Relaxed structures: BaSrRuO4

Biaxial strain was applied to BaSrRuO4 in the (001) plane. Positive strain is tensile. The atoms and the rest of the lattice relaxed, so that the only stress is the imposed one.

BaSrRuO4 (I4mm), relaxed in PBEsol (VASP):
{"group": "I4mm", "cell": {"a": 3.891, "c": 13.095}, "sites": [["Ba", "2a", 0, 0, 0.649], ["O", "2a", 0, 0, 0.1604], ["O", "2a", 0, 0, 0.8438], ["O", "4b", 0, 0.5, 0.4953], ["Ru", "2a", 0, 0, 0.9995], ["Sr", "2a", 0, 0, 0.3565]]}

BaSrRuO4 (I4mm), -1% biaxial strain in the (001) plane, relaxed in PBEsol (VASP):
{"group": "I4mm", "cell": {"a": 3.852, "c": 13.182}, "sites": [["Ba", "2a", 0, 0, 0.6496], ["O", "2a", 0, 0, 0.1602], ["O", "2a", 0, 0, 0.844], ["O", "4b", 0, 0.5, 0.4953], ["Ru", "2a", 0, 0, 0.9995], ["Sr", "2a", 0, 0, 0.3561]]}

BaSrRuO4 (I4mm), +1% biaxial strain in the (001) plane, relaxed in PBEsol (VASP):
{"group": "I4mm", "cell": {"a": 3.93, "c": 13.007}, "sites": [["Ba", "2a", 0, 0, 0.6484], ["O", "2a", 0, 0, 0.1606], ["O", "2a", 0, 0, 0.8437], ["O", "4b", 0, 0.5, 0.4954], ["Ru", "2a", 0, 0, 0.9996], ["Sr", "2a", 0, 0, 0.357]]}

BaSrRuO4 (I4mm), +2% biaxial strain in the (001) plane, relaxed in PBEsol (VASP):
{"group": "I4mm", "cell": {"a": 3.969, "c": 12.92}, "sites": [["Ba", "2a", 0, 0, 0.6477], ["O", "2a", 0, 0, 0.1607], ["O", "2a", 0, 0, 0.8436], ["O", "4b", 0, 0.5, 0.4954], ["Ru", "2a", 0, 0, 0.9996], ["Sr", "2a", 0, 0, 0.3575]]}

BaSrRuO4 (I4mm), +2% biaxial strain in the (001) plane, other dimensions held, relaxed in PBEsol (VASP):
{"group": "I4mm", "cell": {"a": 3.969, "c": 13.095}, "sites": [["Ba", "2a", 0, 0, 0.648], ["O", "2a", 0, 0, 0.1594], ["O", "2a", 0, 0, 0.8443], ["O", "4b", 0, 0.5, 0.4954], ["Ru", "2a", 0, 0, 0.9994], ["Sr", "2a", 0, 0, 0.3581]]}
